Relaxed structures: Sc3InAl2N6

In Sc3InAl2N6, every Al atom was replaced by B or Ga. Each began in the structure of Sc3InAl2N6, and the atoms and the lattice relaxed within its symmetry.

Sc3InAl2N6 (C2), relaxed in LDA (CP2K):
{"group": "C2", "cell": {"a": 5.327, "b": 9.159, "c": 5.339, "beta": 109.51}, "sites": [["Al", "2b", 0, 0.1666, 0.5], ["Al", "2b", 0, 0.8344, 0.5], ["In", "2a", 0, 0.6655, 0], ["N", "4c", 0.2289, 0.9954, 0.7333], ["N", "4c", 0.2411, 0.1725, 0.2724], ["N", "4c", 0.2457, 0.3316, 0.7344], ["Sc", "2a", 0, 0.3333, 0], ["Sc", "2a", 0, 0.9997, 0], ["Sc", "2b", 0, 0.5015, 0.5]]}

Sc3InB2N6 (C2), unstable to distortion according to a learned potential, relaxed in PBEsol (VASP):
{"group": "C2", "cell": {"a": 5.423, "b": 11.326, "c": 4.988, "beta": 103.38}, "sites": [["B", "2b", 0, 0.1028, 0.5], ["B", "2b", 0, 0.9154, 0.5], ["In", "2a", 0, 0.2821, 0], ["N", "4c", 0.1477, 0.8537, 0.7712], ["N", "4c", 0.1607, 0.1643, 0.756], ["N", "4c", 0.1927, 0.0075, 0.4107], ["Sc", "2a", 0, 0.0146, 0], ["Sc", "2a", 0, 0.7256, 0], ["Sc", "2b", 0, 0.4083, 0.5]]}

Sc3InB2N6 (C2), unstable to distortion according to a learned potential, relaxed in LDA (CP2K):
{"group": "C2", "cell": {"a": 5.36, "b": 11.167, "c": 4.945, "beta": 102.4}, "sites": [["B", "2b", 0, 0.1034, 0.5], ["B", "2b", 0, 0.9149, 0.5], ["In", "2a", 0, 0.2841, 0], ["N", "4c", 0.1475, 0.8538, 0.7702], ["N", "4c", 0.1622, 0.1648, 0.7538], ["N", "4c", 0.1931, 0.0076, 0.4069], ["Sc", "2a", 0, 0.014, 0], ["Sc", "2a", 0, 0.7238, 0], ["Sc", "2b", 0, 0.4074, 0.5]]}

Sc3InGa2N6 (C2), relaxed in r2SCAN (VASP):
{"group": "C2", "cell": {"a": 5.47, "b": 9.401, "c": 5.464, "beta": 109.61}, "sites": [["Ga", "2b", 0, 0.1651, 0.5], ["Ga", "2b", 0, 0.8334, 0.5], ["In", "2a", 0, 0.6674, 0], ["N", "4c", 0.2371, 0.9971, 0.74], ["N", "4c", 0.2438, 0.17, 0.2633], ["N", "4c", 0.2463, 0.3332, 0.7417], ["Sc", "2a", 0, 0.3327, 0], ["Sc", "2a", 0, 0.9998, 0], ["Sc", "2b", 0, 0.501, 0.5]]}

Sc3InGa2N6 (C2), relaxed in PBEsol (VASP):
{"group": "C2", "cell": {"a": 5.448, "b": 9.35, "c": 5.443, "beta": 109.64}, "sites": [["Ga", "2b", 0, 0.165, 0.5], ["Ga", "2b", 0, 0.8331, 0.5], ["In", "2a", 0, 0.6675, 0], ["N", "4c", 0.2375, 0.9964, 0.7403], ["N", "4c", 0.2431, 0.1695, 0.2632], ["N", "4c", 0.2454, 0.3339, 0.7425], ["Sc", "2a", 0, 0.0002, 0], ["Sc", "2a", 0, 0.3335, 0], ["Sc", "2b", 0, 0.5011, 0.5]]}

Sc3InGa2N6 (C2), relaxed in LDA (CP2K):
{"group": "C2", "cell": {"a": 5.407, "b": 9.278, "c": 5.402, "beta": 109.6}, "sites": [["Ga", "2b", 0, 0.165, 0.5], ["Ga", "2b", 0, 0.8333, 0.5], ["In", "2a", 0, 0.6673, 0], ["N", "4c", 0.2378, 0.9958, 0.7405], ["N", "4c", 0.2425, 0.1692, 0.2632], ["N", "4c", 0.2447, 0.3347, 0.743], ["Sc", "2a", 0, 0.0002, 0], ["Sc", "2a", 0, 0.3336, 0], ["Sc", "2b", 0, 0.5012, 0.5]]}

Sc3InGa2N6 (C2), held on the lattice of Sc3InAl2N6, relaxed in r2SCAN (VASP):
{"group": "C2", "cell": {"a": 5.392, "b": 9.281, "c": 5.405, "beta": 109.54}, "sites": [["Ga", "2b", 0, 0.1656, 0.5], ["Ga", "2b", 0, 0.8334, 0.5], ["In", "2a", 0, 0.6669, 0], ["N", "4c", 0.2369, 0.9969, 0.7397], ["N", "4c", 0.2437, 0.1701, 0.2635], ["N", "4c", 0.2464, 0.3329, 0.741], ["Sc", "2a", 0, 0, 0], ["Sc", "2a", 0, 0.3331, 0], ["Sc", "2b", 0, 0.5011, 0.5]]}

Sc3InGa2N6 (C2), held on the lattice of Sc3InAl2N6, relaxed in PBEsol (VASP):
{"group": "C2", "cell": {"a": 5.373, "b": 9.239, "c": 5.385, "beta": 109.56}, "sites": [["Ga", "2b", 0, 0.1654, 0.5], ["Ga", "2b", 0, 0.8331, 0.5], ["In", "2a", 0, 0.667, 0], ["N", "4c", 0.2372, 0.9963, 0.7399], ["N", "4c", 0.243, 0.1697, 0.2634], ["N", "4c", 0.2455, 0.3337, 0.7417], ["Sc", "2a", 0, 0.0003, 0], ["Sc", "2a", 0, 0.3337, 0], ["Sc", "2b", 0, 0.5012, 0.5]]}

Sc3InGa2N6 (C2), held on the lattice of Sc3InAl2N6, relaxed in LDA (CP2K):
{"group": "C2", "cell": {"a": 5.327, "b": 9.159, "c": 5.339, "beta": 109.51}, "sites": [["Ga", "2b", 0, 0.1654, 0.5], ["Ga", "2b", 0, 0.8333, 0.5], ["In", "2a", 0, 0.6668, 0], ["N", "4c", 0.2375, 0.9957, 0.7401], ["N", "4c", 0.2423, 0.1693, 0.2633], ["N", "4c", 0.2449, 0.3344, 0.7421], ["Sc", "2a", 0, 0.0003, 0], ["Sc", "2a", 0, 0.3339, 0], ["Sc", "2b", 0, 0.5013, 0.5]]}
